Pd5Au3 (I4/mmm)

This crystal was modelled from Cu (Fm-3m) by replacing Cu by Co, then replacing Co by Au, then replacing 62.5% of the Au by Pd in an ordered pattern.

How was it computed?
The geometry is from PBEsol (VASP, 450 eV cutoff) under symmetry constraints. Values from the machine-learned potential SevenNet-l3i5 follow a separate relaxation.

Computing times, on virtual CPUs of a shared server
Method | k-points | One run
PBEsol (VASP) | 7×7×7 | not given
r2SCAN (Quantum ESPRESSO) | 7×7×7 | 5 min on 6 CPUs
SevenNet-l3i5 | n/a | under 1 s on 1 CPU
One run is the wall time to compute the 8-atom cell from scratch, at fixed geometry with those k-points, plus any analysis of its bands, orbitals and charges, which differs between methods.

The density of states is a broadened average over interpolated bands, and can be 20% or more from the value at the Fermi level itself. The orbitals' densities at the program's own Fermi level add up to more than the PBEsol density of states. Two such values in three are over 10% too low, and some by half. PBEsol: This metal's shear constants change too much with the k-mesh or smearing to give.

Where are the atoms?
The crystal is tetragonal (I4/mmm). Its primitive cell in POSCAR format:
Pd5Au3
1.0
0 3.9715 3.939
3.939 0 3.939
3.939 3.9715 0
Au Pd
3 5
Direct
0 0 0
0 0.5 0
0.5 0 0.5
0 0 0.5
0 0.5 0.5
0.5 0 0
0.5 0.5 0
0.5 0.5 0.5

What does the calculation predict?
Property | Method and value
Formation energy (eV/atom) | PBEsol gives −0.068, SevenNet-l3i5 gives −0.074
Volume per atom (Å³) | PBEsol gives 15.40, SevenNet-l3i5 gives 16.38
Bulk modulus (GPa) | PBEsol gives 195, SevenNet-l3i5 gives 157
Density of states within 0.4 eV of E_F (states/eV per atom) | PBEsol gives 0.88

It has no band gap in PBEsol, and the states at the Fermi level are mainly Pd d.

What is known of its stability?
At 0 K, PBEsol finds no imaginary vibration at the zone centre.